Relaxed structures: TiCo3

In TiCo3, one Co atom in 24 was replaced by Li, Ga or Sn. All runs used one cell of 32 atoms, in which the atoms and the lattice relaxed.

Li substituting for Co in TiCo3 (Pm-3m), 1 in 24, spin-polarized, relaxed in r2SCAN (doubtful):
{"group": "P4/mmm", "cell": {"a": 7.193, "c": 7.168}, "sites": [["Co", "1b", 0, 0, 0.5], ["Co", "1c", 0.5, 0.5, 0], ["Co", "1d", 0.5, 0.5, 0.5], ["Co", "2e", 0, 0.5, 0.5], ["Co", "2f", 0, 0.5, 0], ["Co", "8s", 0, 0.2528, 0.2511], ["Co", "8t", 0.2509, 0.5, 0.2516], ["Li", "1a", 0, 0, 0], ["Ti", "4j", 0.2585, 0.2585, 0], ["Ti", "4k", 0.2533, 0.2533, 0.5]]}

Li substituting for Co in TiCo3 (Pm-3m), 1 in 24, spin-polarized, relaxed in PBEsol:
{"group": "P4/mmm", "cell": {"a": 7.117, "c": 7.075}, "sites": [["Co", "1b", 0, 0, 0.5], ["Co", "1c", 0.5, 0.5, 0], ["Co", "1d", 0.5, 0.5, 0.5], ["Co", "2e", 0, 0.5, 0.5], ["Co", "2f", 0, 0.5, 0], ["Co", "8s", 0, 0.2512, 0.2509], ["Co", "8t", 0.2499, 0.5, 0.2509], ["Li", "1a", 0, 0, 0], ["Ti", "4j", 0.2561, 0.2561, 0], ["Ti", "4k", 0.2507, 0.2507, 0.5]]}

Ga substituting for Co in TiCo3 (Pm-3m), 1 in 24, spin-polarized, relaxed in r2SCAN (doubtful):
{"group": "P4/mmm", "cell": {"a": 7.475, "c": 6.654}, "sites": [["Co", "1b", 0, 0, 0.5], ["Co", "1c", 0.5, 0.5, 0], ["Co", "1d", 0.5, 0.5, 0.5], ["Co", "2e", 0, 0.5, 0.5], ["Co", "2f", 0, 0.5, 0], ["Co", "8s", 0, 0.2535, 0.2428], ["Co", "8t", 0.2518, 0.5, 0.2586], ["Ga", "1a", 0, 0, 0], ["Ti", "4j", 0.2625, 0.2625, 0], ["Ti", "4k", 0.2421, 0.2421, 0.5]]}

Ga substituting for Co in TiCo3 (Pm-3m), 1 in 24, spin-polarized, relaxed in PBEsol:
{"group": "P4/mmm", "cell": {"a": 7.138, "c": 6.984}, "sites": [["Co", "1b", 0, 0, 0.5], ["Co", "1c", 0.5, 0.5, 0], ["Co", "1d", 0.5, 0.5, 0.5], ["Co", "2e", 0, 0.5, 0.5], ["Co", "2f", 0, 0.5, 0], ["Co", "8s", 0, 0.2533, 0.2499], ["Co", "8t", 0.2503, 0.5, 0.2526], ["Ga", "1a", 0, 0, 0], ["Ti", "4j", 0.2603, 0.2603, 0], ["Ti", "4k", 0.2489, 0.2489, 0.5]]}

Sn substituting for Co in TiCo3 (Pm-3m), 1 in 24, spin-polarized, relaxed in r2SCAN (doubtful):
{"group": "P4/mmm", "cell": {"a": 7.491, "c": 6.731}, "sites": [["Co", "1b", 0, 0, 0.5], ["Co", "1c", 0.5, 0.5, 0], ["Co", "1d", 0.5, 0.5, 0.5], ["Co", "2e", 0, 0.5, 0.5], ["Co", "2f", 0, 0.5, 0], ["Co", "8s", 0, 0.2607, 0.2501], ["Co", "8t", 0.2527, 0.5, 0.2586], ["Sn", "1a", 0, 0, 0], ["Ti", "4j", 0.268, 0.268, 0], ["Ti", "4k", 0.245, 0.245, 0.5]]}

Sn substituting for Co in TiCo3 (Pm-3m), 1 in 24, spin-polarized, relaxed in PBEsol:
{"group": "P4/mmm", "cell": {"a": 7.198, "c": 6.989}, "sites": [["Co", "1b", 0, 0, 0.5], ["Co", "1c", 0.5, 0.5, 0], ["Co", "1d", 0.5, 0.5, 0.5], ["Co", "2e", 0, 0.5, 0.5], ["Co", "2f", 0, 0.5, 0], ["Co", "8s", 0, 0.2598, 0.2544], ["Co", "8t", 0.2511, 0.5, 0.2543], ["Sn", "1a", 0, 0, 0], ["Ti", "4j", 0.2667, 0.2667, 0], ["Ti", "4k", 0.2496, 0.2496, 0.5]]}
